Computed properties of Rb2NaTlI4 (P2/m)

Rb2NaTlI4 was modelled from Cs2KTlBr4 (P2/m) by replacing Cs by Rb, then replacing Br by I, then replacing K by Na.

Method
The geometry is from HSE06 (our DFT code, 420 eV cutoff) under symmetry constraints. Values from r2SCAN (our DFT code) and r2SCAN+rVV10+SOC (our DFT code) follow a separate relaxation.

Computing times, on virtual CPUs of a shared AMD EPYC server
Method | k-points | One run
HSE06 (our DFT code) | 3×5×3 | 63 s on 2 CPUs
r2SCAN (our DFT code) | 3×5×3 | 53 s on 1 CPU
r2SCAN+rVV10+SOC (our DFT code) | 3×5×3 | 35 s on 4 CPUs
DSH+SOC (our DFT code) | 2×3×2 | 3.9 min on 4 CPUs
One run is the wall time to compute the 8-atom cell from scratch, at fixed geometry with those k-points, plus any analysis of its bands, orbitals and charges, which differs between methods. One run of DSH+SOC (our DFT code) leaves out the run for its permittivity.

The formation energy's elemental references include the I2 molecule.

Structure
data_Rb2NaTlI4
_symmetry_space_group_name_H-M 'P2/m'
_symmetry_Int_Tables_number 10
_cell_length_a 8.74
_cell_length_b 5.034
_cell_length_c 8.761
_cell_angle_alpha 90
_cell_angle_beta 109.22
_cell_angle_gamma 90
loop_
_atom_site_label
_atom_site_fract_x
_atom_site_fract_y
_atom_site_fract_z
Na1 0.5 0.5 0
I1 0.7239 0 0.2306
I2 0.2705 0.5 0.2432
Rb1 0 0 0
Rb2 0 0.5 0.5
Tl1 0.5 0 0.5

Properties
Property | HSE06 | r2SCAN | r2SCAN+rVV10+SOC
Band gap (eV) | 4.12 | 3.75 | 3.31
Formation energy (eV/atom) | −1.407 | −1.524 | −1.555
Volume per atom (Å³) | 45.50 | 44.69 | 42.93
Harmonic-mean electron mass (m_e) | n/a | 0.544 | 0.594
Harmonic-mean hole mass (m_e) | n/a | 1.25 | 1.09

In HSE06 the gap is indirect. AK13 in the program VASP disagrees on the harmonic-mean electron mass, giving 1.216 m_e. LDA in our DFT code disagrees on the volume per atom, giving 39.71 Å³.

Stability
At 0 K, HSE06 finds no imaginary vibration at the zone centre, though PBEsol in our DFT code finds a vibration that is very soft or unstable.